Relaxed structures: Sc2Ru3Ni

In Sc2Ru3Ni, every Sc atom was replaced by Ti, Y or Hf. Each began in the structure of Sc2Ru3Ni, and the atoms and the lattice relaxed within its symmetry.

Sc2Ru3Ni (R-3m), relaxed in LDA (VASP):
{"group": "R-3m", "cell": {"a": 5.013, "c": 12.245}, "sites": [["Ni", "3a", 0, 0, 0], ["Ru", "9d", 0, 0.5, 0.5], ["Sc", "6c", 0, 0, 0.3767]]}

Ti2Ru3Ni (R-3m), unstable to distortion according to a learned potential, relaxed in PBEsol (our DFT code):
{"group": "R-3m", "cell": {"a": 4.992, "c": 11.812}, "sites": [["Ni", "3a", 0, 0, 0], ["Ru", "9d", 0, 0.5, 0.5], ["Ti", "6c", 0, 0, 0.375]]}

Ti2Ru3Ni (R-3m), unstable to distortion according to a learned potential, relaxed in LDA (VASP):
{"group": "R-3m", "cell": {"a": 4.95, "c": 11.729}, "sites": [["Ni", "3a", 0, 0, 0], ["Ru", "9d", 0, 0.5, 0.5], ["Ti", "6c", 0, 0, 0.375]]}

Y2Ru3Ni (R-3m), relaxed in LDA (VASP):
{"group": "R-3m", "cell": {"a": 5.135, "c": 12.762}, "sites": [["Ni", "3a", 0, 0, 0], ["Ru", "9d", 0, 0.5, 0.5], ["Y", "6c", 0, 0, 0.3768]]}

Hf2Ru3Ni (R-3m), relaxed in PBEsol (our DFT code):
{"group": "R-3m", "cell": {"a": 5.109, "c": 12.118}, "sites": [["Hf", "6c", 0, 0, 0.375], ["Ni", "3a", 0, 0, 0], ["Ru", "9d", 0, 0.5, 0.5]]}

Hf2Ru3Ni (R-3m), relaxed in LDA (VASP):
{"group": "R-3m", "cell": {"a": 5.067, "c": 12.018}, "sites": [["Hf", "6c", 0, 0, 0.375], ["Ni", "3a", 0, 0, 0], ["Ru", "9d", 0, 0.5, 0.5]]}

Y2Ru3Ni (R-3m), held on the lattice of Sc2Ru3Ni, relaxed in r2SCAN (our DFT code):
{"group": "R-3m", "cell": {"a": 5.084, "c": 12.434}, "sites": [["Ni", "3a", 0, 0, 0], ["Ru", "9d", 0, 0.5, 0.5], ["Y", "6c", 0, 0, 0.3761]]}

Y2Ru3Ni (R-3m), held on the lattice of Sc2Ru3Ni, relaxed in PBEsol (our DFT code):
{"group": "R-3m", "cell": {"a": 5.057, "c": 12.341}, "sites": [["Ni", "3a", 0, 0, 0], ["Ru", "9d", 0, 0.5, 0.5], ["Y", "6c", 0, 0, 0.3759]]}

Y2Ru3Ni (R-3m), held on the lattice of Sc2Ru3Ni, relaxed in LDA (VASP):
{"group": "R-3m", "cell": {"a": 5.013, "c": 12.246}, "sites": [["Ni", "3a", 0, 0, 0], ["Ru", "9d", 0, 0.5, 0.5], ["Y", "6c", 0, 0, 0.376]]}
